Crystal record: Sr2Cd4AlInSi2 (C2)

Sr2Cd4AlInSi2 was modelled from SrZn2AlSi (Imm2) by replacing 50% of the Al by In in an ordered pattern, then replacing Zn by Cd.

The DFT code relaxed the cell in r2SCAN, with the DFT code's soft PAW datasets, plane waves to 500 eV, Gaussian smearing of 0.1 eV. A copy was also relaxed with PBEsol and the machine-learned potential PET-MAD-S 1.6.

Computing times, on virtual CPUs of a shared AMD EPYC server
Method | k-points | One run
r2SCAN | 6×5×6 | 2.8 min on 1 CPU
PBEsol | 6×5×6 | 2 min on 1 CPU
r2SCAN+SOC | 6×5×6 | 2.3 min on 4 CPUs
HSE06 | 6×5×6 | 97 s on 8 CPUs
HSE12 | 6×5×6 | 1.8 min on 8 CPUs
PET-MAD-S 1.6 | n/a | under 1 s on 1 CPU
One run is the wall time to compute the 10-atom cell from scratch, at fixed geometry with those k-points, plus any analysis of its bands, orbitals and charges, which differs between methods.

The density of states is a broadened average over interpolated bands, and can be 20% or more from the value at the Fermi level itself.

The crystal is monoclinic (C2). Its primitive cell in POSCAR format:
Sr2Cd4AlInSi2
1.0
4.404 4.5831 0
4.3937 -4.573 0
-2.202 -2.2916 -5.9319
In Al Si Cd Sr
1 1 2 4 2
Direct
0.9985 0.75 0.4969
0.5105 0.25 0.521
0.3996 0.0092 0.7821
0.8825 0.4908 0.7821
0.1224 0.483 0.2207
0.5983 0.017 0.2207
0.5071 0.75 0.5143
0.0108 0.25 0.5217
0.9934 0.9932 0.9921
0.4987 0.5068 0.9921

Property | r2SCAN | PBEsol | PET-MAD-S 1.6
Formation energy (eV/atom) | −0.292 | −0.274 | −0.286
Volume per atom (Å³) | 23.89 | 23.12 | 23.86
Bulk modulus (GPa) | n/a | 55 | 53
Density of states at E_F (states/eV per atom) | 0.21 | 0.23 | n/a
Shear modulus (GPa) | n/a | 34 | 29
Debye temperature from elasticity (K) | n/a | 278 | 258
Highest phonon at Γ (cm⁻¹) | 310 | 319 | 316

It has no band gap in r2SCAN. It has none in HSE06 or HSE12 either.

At 0 K, r2SCAN finds no imaginary vibration at the zone centre.